Crystal record: LaPdInGa2 (I-4m2)

This crystal was built from LaPdZnGa2 (I-4m2) by replacing Zn by Hg, then replacing Hg by In.

Our DFT code relaxed the cell in r2SCAN, with our DFT code's soft PAW datasets, plane waves to 500 eV, Gaussian smearing of 0.1 eV. A copy was also relaxed with PBEsol (our DFT code), the machine-learned potential SevenNet-l3i5 and LDA (GPAW).

Computing times, on virtual CPUs of a shared AMD EPYC server
Method | k-points | One run
r2SCAN (our DFT code) | 10×10×10 | 80 s on 1 CPU
r2SCAN (VASP) | 10×10×10 | not given
PBEsol (our DFT code) | 10×10×10 | 80 s on 1 CPU
LDA (GPAW) | 10×10×10 | not given
r2SCAN+SOC (our DFT code) | 10×10×10 | 3 min on 1 CPU
HSE06 (our DFT code) | 8×8×8 | 2.4 min on 6 CPUs
SevenNet-l3i5 | n/a | under 1 s on 1 CPU
One run is the wall time to compute the 5-atom cell from scratch, at fixed geometry with those k-points, plus any analysis of its bands, orbitals and charges, which differs between methods.

The density of states is a broadened average over interpolated bands, and can be 20% or more from the value at the Fermi level itself.

The crystal is tetragonal (I-4m2). Its primitive cell in extended XYZ format, in Å:
5
Lattice="2.1715 2.1715 5.575 2.1715 -2.1715 5.575 4.3429 0 0" pbc="T T T"
In 6.514 0 8.362
Ga 4.343 0 4.336
Ga 4.343 0 6.814
Pd 2.171 0 2.787
La 0 0 0

Property | r2SCAN | PBEsol | SevenNet-l3i5 | LDA
Formation energy (eV/atom) | −0.728 | −0.670 | −0.667 | −0.691
Volume per atom (Å³) | 21.03 | 20.43 | 21.39 | 19.85
Bulk modulus (GPa) | n/a | 92 | 81 | n/a
Density of states at E_F (states/eV per atom) | 0.40 | 0.43 | n/a | 0.42
Shear modulus (GPa) | n/a | 43 | 24 | n/a
Debye temperature from elasticity (K) | n/a | 279 | 211 | n/a
Highest phonon at Γ (cm⁻¹) | 225 | 234 | 223 | n/a

It has no band gap in r2SCAN. It has none in HSE06 either.

At 0 K, r2SCAN finds no imaginary vibration at the zone centre.